Relaxed structures: V3Cu

Hydrostatic pressure was applied to V3Cu. The atoms and the lattice relaxed at each pressure.

V3Cu (Cmmm), relaxed in HSEsol (our DFT code):
{"group": "Cmmm", "cell": {"a": 3.012, "b": 3.831, "c": 8.579}, "sites": [["Cu", "2d", 0, 0, 0.5], ["V", "2a", 0, 0, 0], ["V", "4l", 0, 0.5, 0.2487]]}

V3Cu (Cmmm), at 5 GPa, relaxed in r2SCAN (our DFT code):
{"group": "Cmmm", "cell": {"a": 3.058, "b": 3.865, "c": 8.418}, "sites": [["Cu", "2d", 0, 0, 0.5], ["V", "2a", 0, 0, 0], ["V", "4l", 0, 0.5, 0.2524]]}

V3Cu (Cmmm), at 5 GPa, relaxed in PBEsol (our DFT code):
{"group": "Cmmm", "cell": {"a": 3.03, "b": 3.851, "c": 8.36}, "sites": [["Cu", "2d", 0, 0, 0.5], ["V", "2a", 0, 0, 0], ["V", "4l", 0, 0.5, 0.2521]]}

V3Cu (Cmmm), at 5 GPa, relaxed in MS-B86bl (VASP):
{"group": "Cmmm", "cell": {"a": 3.073, "b": 3.886, "c": 8.397}, "sites": [["Cu", "2d", 0, 0, 0.5], ["V", "2a", 0, 0, 0], ["V", "4l", 0, 0.5, 0.2529]]}

V3Cu (Cmmm), at 5 GPa, relaxed in HSE06 (our DFT code):
{"group": "Cmmm", "cell": {"a": 3.017, "b": 3.838, "c": 8.58}, "sites": [["Cu", "2d", 0, 0, 0.5], ["V", "2a", 0, 0, 0], ["V", "4l", 0, 0.5, 0.2487]]}

V3Cu (Cmmm), at 5 GPa, relaxed in HSEsol (our DFT code):
{"group": "Cmmm", "cell": {"a": 2.991, "b": 3.8, "c": 8.498}, "sites": [["Cu", "2d", 0, 0, 0.5], ["V", "2a", 0, 0, 0], ["V", "4l", 0, 0.5, 0.2495]]}

V3Cu (Cmmm), at 5 GPa, relaxed in LDA (SIESTA):
{"group": "Cmmm", "cell": {"a": 2.992, "b": 3.811, "c": 8.346}, "sites": [["Cu", "2d", 0, 0, 0.5], ["V", "2a", 0, 0, 0], ["V", "4l", 0, 0.5, 0.2527]]}

V3Cu (Cmmm), at 10 GPa, relaxed in r2SCAN (our DFT code):
{"group": "Cmmm", "cell": {"a": 3.035, "b": 3.833, "c": 8.356}, "sites": [["Cu", "2d", 0, 0, 0.5], ["V", "2a", 0, 0, 0], ["V", "4l", 0, 0.5, 0.2528]]}

V3Cu (Cmmm), at 10 GPa, relaxed in PBEsol (our DFT code):
{"group": "Cmmm", "cell": {"a": 3.008, "b": 3.818, "c": 8.301}, "sites": [["Cu", "2d", 0, 0, 0.5], ["V", "2a", 0, 0, 0], ["V", "4l", 0, 0.5, 0.2526]]}

V3Cu (Cmmm), at 10 GPa, relaxed in MS-B86bl (VASP):
{"group": "Cmmm", "cell": {"a": 3.049, "b": 3.848, "c": 8.338}, "sites": [["Cu", "2d", 0, 0, 0.5], ["V", "2a", 0, 0, 0], ["V", "4l", 0, 0.5, 0.2536]]}

V3Cu (Cmmm), at 10 GPa, relaxed in HSE06 (our DFT code):
{"group": "Cmmm", "cell": {"a": 2.995, "b": 3.81, "c": 8.504}, "sites": [["Cu", "2d", 0, 0, 0.5], ["V", "2a", 0, 0, 0], ["V", "4l", 0, 0.5, 0.2493]]}

V3Cu (Cmmm), at 10 GPa, relaxed in HSEsol (our DFT code):
{"group": "Cmmm", "cell": {"a": 2.969, "b": 3.773, "c": 8.43}, "sites": [["Cu", "2d", 0, 0, 0.5], ["V", "2a", 0, 0, 0], ["V", "4l", 0, 0.5, 0.2501]]}

V3Cu (Cmmm), at 10 GPa, relaxed in LDA (SIESTA):
{"group": "Cmmm", "cell": {"a": 2.973, "b": 3.775, "c": 8.294}, "sites": [["Cu", "2d", 0, 0, 0.5], ["V", "2a", 0, 0, 0], ["V", "4l", 0, 0.5, 0.2534]]}

V3Cu (Cmmm), at 20 GPa, relaxed in r2SCAN (our DFT code):
{"group": "Cmmm", "cell": {"a": 2.995, "b": 3.776, "c": 8.25}, "sites": [["Cu", "2d", 0, 0, 0.5], ["V", "2a", 0, 0, 0], ["V", "4l", 0, 0.5, 0.2535]]}

V3Cu (Cmmm), at 20 GPa, relaxed in PBEsol (our DFT code):
{"group": "Cmmm", "cell": {"a": 2.969, "b": 3.761, "c": 8.201}, "sites": [["Cu", "2d", 0, 0, 0.5], ["V", "2a", 0, 0, 0], ["V", "4l", 0, 0.5, 0.2533]]}

V3Cu (Cmmm), at 20 GPa, relaxed in MS-B86bl (VASP):
{"group": "Cmmm", "cell": {"a": 3.003, "b": 3.792, "c": 8.23}, "sites": [["Cu", "2d", 0, 0, 0.5], ["V", "2a", 0, 0, 0], ["V", "4l", 0, 0.5, 0.2543]]}

V3Cu (Cmmm), at 20 GPa, relaxed in HSE06 (our DFT code):
{"group": "Cmmm", "cell": {"a": 2.955, "b": 3.759, "c": 8.375}, "sites": [["Cu", "2d", 0, 0, 0.5], ["V", "2a", 0, 0, 0], ["V", "4l", 0, 0.5, 0.2504]]}

V3Cu (Cmmm), at 20 GPa, relaxed in HSEsol (our DFT code):
{"group": "Cmmm", "cell": {"a": 2.93, "b": 3.727, "c": 8.311}, "sites": [["Cu", "2d", 0, 0, 0.5], ["V", "2a", 0, 0, 0], ["V", "4l", 0, 0.5, 0.251]]}

V3Cu (Cmmm), at 20 GPa, relaxed in LDA (SIESTA):
{"group": "Cmmm", "cell": {"a": 2.931, "b": 3.722, "c": 8.214}, "sites": [["Cu", "2d", 0, 0, 0.5], ["V", "2a", 0, 0, 0], ["V", "4l", 0, 0.5, 0.2541]]}
